Relaxed structures: In3PAs2

In In3PAs2, every P atom was replaced by N or Sb. Each began in the structure of In3PAs2, and the atoms and the lattice relaxed within its symmetry.

In3PAs2 (P3m1), relaxed in AM05 (Quantum ESPRESSO):
{"group": "P3m1", "cell": {"a": 4.264, "c": 10.454}, "sites": [["As", "1b", "1/3", "2/3", 0.9977], ["As", "1c", "2/3", "1/3", 0.3366], ["In", "1a", 0, 0, 0.9107], ["In", "1b", "1/3", "2/3", 0.2498], ["In", "1c", "2/3", "1/3", 0.5892], ["P", "1a", 0, 0, 0.666]]}

In3PAs2 (P3m1), relaxed in LAK (VASP):
{"group": "P3m1", "cell": {"a": 4.338, "c": 10.624}, "sites": [["As", "1b", "1/3", "2/3", 0.9971], ["As", "1c", "2/3", "1/3", 0.3361], ["In", "1a", 0, 0, 0.9116], ["In", "1b", "1/3", "2/3", 0.2489], ["In", "1c", "2/3", "1/3", 0.5894], ["P", "1a", 0, 0, 0.6668]]}

In3SbAs2 (P3m1), relaxed in AM05 (Quantum ESPRESSO):
{"group": "P3m1", "cell": {"a": 4.419, "c": 10.835}, "sites": [["As", "1b", "1/3", "2/3", 0.0058], ["As", "1c", "2/3", "1/3", 0.3266], ["In", "1a", 0, 0, 0.9291], ["In", "1b", "1/3", "2/3", 0.2503], ["In", "1c", "2/3", "1/3", 0.5698], ["Sb", "1a", 0, 0, 0.6683]]}

In3SbAs2 (P3m1), relaxed in LAK (VASP):
{"group": "P3m1", "cell": {"a": 4.504, "c": 11.077}, "sites": [["As", "1b", "1/3", "2/3", 0.0067], ["As", "1c", "2/3", "1/3", 0.3271], ["In", "1a", 0, 0, 0.9283], ["In", "1b", "1/3", "2/3", 0.2508], ["In", "1c", "2/3", "1/3", 0.5692], ["Sb", "1a", 0, 0, 0.6678]]}
